Relaxed structures: CrNbSe4

In a sheet of CrNbSe4, a fraction x of the Se atoms was replaced by S. Every composition used one cell of 6 atoms with 4 of these sites, and the atoms and the in-plane lattice relaxed.

A sheet of CrNbSe3S, spin-polarized, relaxed in PBEsol (GPAW):
6
Lattice="3.3787 0 0 0 5.7363 0 0 0 16.2162" pbc="T T F"
Se 1.689 1.475 6.462
Se 0 4.215 6.567
Cr 1.689 3.283 8.134
Nb 0 0.525 8.158
S 0 2.475 9.548
Se 1.689 5.165 9.762

A sheet of CrNbSe2S2, spin-polarized, unstable to distortion according to a learned potential, relaxed in PBEsol (GPAW):
6
Lattice="3.3608 0 0 0 5.6674 0 0 0 16.1709" pbc="T T F"
Se 0 4.147 6.472
S 1.68 1.468 6.611
Nb 0 0.46 8.082
Cr 1.68 3.294 8.082
S 1.68 5.12 9.554
Se 0 2.441 9.693

A sheet of CrNbSeS3, spin-polarized, unstable to distortion according to a learned potential, relaxed in PBEsol (GPAW):
6
Lattice="3.3285 0 0 0 5.6265 0 0 0 16.1257" pbc="T T F"
S 1.664 1.471 6.566
S 0 4.107 6.579
Nb 0 0.402 8.007
Cr 1.664 3.32 8.028
S 1.664 5.095 9.542
Se 0 2.414 9.638

A sheet of CrNbS4, spin-polarized, unstable to distortion according to a learned potential, relaxed in PBEsol (GPAW):
6
Lattice="3.3009 0 0 0 5.5652 0 0 0 16.0805" pbc="T T F"
S 1.65 1.442 6.525
S 0 4.072 6.589
Nb 0 0.452 8.037
Cr 1.65 3.235 8.037
S 0 2.397 9.486
S 1.65 5.028 9.549
